Relaxed structures: TaWSSe3

One point defect at a time was put into TaWSSe3: Ta vacancy (next to 6 Se); W vacancy (next to 6 Se). The perfect cell has 36 atoms. Its lattice was held, and the atoms relaxed.

TaWSSe3 (P3m1), relaxed in r2SCAN+rVV10:
{"group": "P3m1", "cell": {"a": 3.344, "c": 25.729}, "sites": [["S", "1a", 0, 0, 0.4376], ["S", "1a", 0, 0, 0.9369], ["Se", "1a", 0, 0, 0.3119], ["Se", "1a", 0, 0, 0.8144], ["Se", "1c", "2/3", "1/3", 0.0586], ["Se", "1c", "2/3", "1/3", 0.1868], ["Se", "1c", "2/3", "1/3", 0.5586], ["Se", "1c", "2/3", "1/3", 0.6904], ["Ta", "1a", 0, 0, 0.6244], ["Ta", "1c", "2/3", "1/3", 0.3786], ["W", "1a", 0, 0, 0.1227], ["W", "1c", "2/3", "1/3", 0.879]]}

A neutral Ta vacancy (next to 6 Se) in TaWSSe3 (P3m1), 36-atom cell, relaxed in r2SCAN+rVV10:
{"group": "P31m", "cell": {"a": 5.792, "c": 25.729}, "sites": [["S", "1a", 0, 0, 0.0635], ["S", "1a", 0, 0, 0.5616], ["S", "2b", "1/3", "2/3", 0.0634], ["S", "2b", "1/3", "2/3", 0.5614], ["Se", "1a", 0, 0, 0.1859], ["Se", "1a", 0, 0, 0.6872], ["Se", "2b", "1/3", "2/3", 0.1861], ["Se", "2b", "1/3", "2/3", 0.6873], ["Se", "3c", 0, "2/3", 0.9413], ["Se", "3c", 0, 0.6667, 0.8132], ["Se", "3c", 0, 0.6717, 0.312], ["Se", "3c", 0, 0.6727, 0.44], ["Ta", "2b", "1/3", "2/3", 0.3764], ["Ta", "3c", 0, 0.6664, 0.6204], ["W", "1a", 0, 0, 0.8773], ["W", "2b", "1/3", "2/3", 0.8773], ["W", "3c", 0, 0.6664, 0.1213]]}

A neutral Ta vacancy (next to 6 Se) in TaWSSe3 (P3m1), 36-atom cell, relaxed in rVV10:
{"group": "P31m", "cell": {"a": 5.873, "c": 25.801}, "sites": [["S", "1a", 0, 0, 0.439], ["S", "1a", 0, 0, 0.9373], ["S", "2b", "1/3", "2/3", 0.4392], ["S", "2b", "1/3", "2/3", 0.9374], ["Se", "1a", 0, 0, 0.3118], ["Se", "1a", 0, 0, 0.8132], ["Se", "2b", "1/3", "2/3", 0.3117], ["Se", "2b", "1/3", "2/3", 0.813], ["Se", "3c", 0, 0.3262, 0.5591], ["Se", "3c", 0, 0.3275, 0.689], ["Se", "3c", 0, 0.3333, 0.188], ["Se", "3c", 0, 0.3333, 0.0576], ["Ta", "2b", "1/3", "2/3", 0.6235], ["Ta", "3c", 0, 0.3336, 0.3797], ["W", "1a", 0, 0, 0.1227], ["W", "2b", "1/3", "2/3", 0.1227], ["W", "3c", 0, 0.3336, 0.8789]]}

A neutral W vacancy (next to 6 Se) in TaWSSe3 (P3m1), 36-atom cell, relaxed in r2SCAN+rVV10:
{"group": "P31m", "cell": {"a": 5.792, "c": 25.729}, "sites": [["S", "1a", 0, 0, 0.0624], ["S", "1a", 0, 0, 0.5631], ["S", "2b", "1/3", "2/3", 0.0624], ["S", "2b", "1/3", "2/3", 0.563], ["Se", "1a", 0, 0, 0.185], ["Se", "1a", 0, 0, 0.6889], ["Se", "2b", "1/3", "2/3", 0.1851], ["Se", "2b", "1/3", "2/3", 0.6888], ["Se", "3c", 0, 0.6564, 0.8135], ["Se", "3c", 0, 0.6578, 0.9404], ["Se", "3c", 0, 0.6667, 0.4416], ["Se", "3c", 0, 0.6667, 0.3098], ["Ta", "1a", 0, 0, 0.3757], ["Ta", "2b", "1/3", "2/3", 0.3757], ["Ta", "3c", 0, 0.6665, 0.6221], ["W", "2b", "1/3", "2/3", 0.8772], ["W", "3c", 0, 0.6664, 0.1204]]}

A neutral W vacancy (next to 6 Se) in TaWSSe3 (P3m1), 36-atom cell, relaxed in rVV10:
{"group": "P31m", "cell": {"a": 5.873, "c": 25.801}, "sites": [["S", "1a", 0, 0, 0.4378], ["S", "1a", 0, 0, 0.9384], ["S", "2b", "1/3", "2/3", 0.438], ["S", "2b", "1/3", "2/3", 0.9385], ["Se", "1a", 0, 0, 0.3104], ["Se", "1a", 0, 0, 0.8142], ["Se", "2b", "1/3", "2/3", 0.3104], ["Se", "2b", "1/3", "2/3", 0.8141], ["Se", "3c", 0, 0.3333, 0.6911], ["Se", "3c", 0, 0.3333, 0.5571], ["Se", "3c", 0, 0.339, 0.0587], ["Se", "3c", 0, 0.3401, 0.1873], ["Ta", "1a", 0, 0, 0.624], ["Ta", "2b", "1/3", "2/3", 0.624], ["Ta", "3c", 0, 0.3335, 0.3783], ["W", "2b", "1/3", "2/3", 0.1228], ["W", "3c", 0, 0.3337, 0.8799]]}
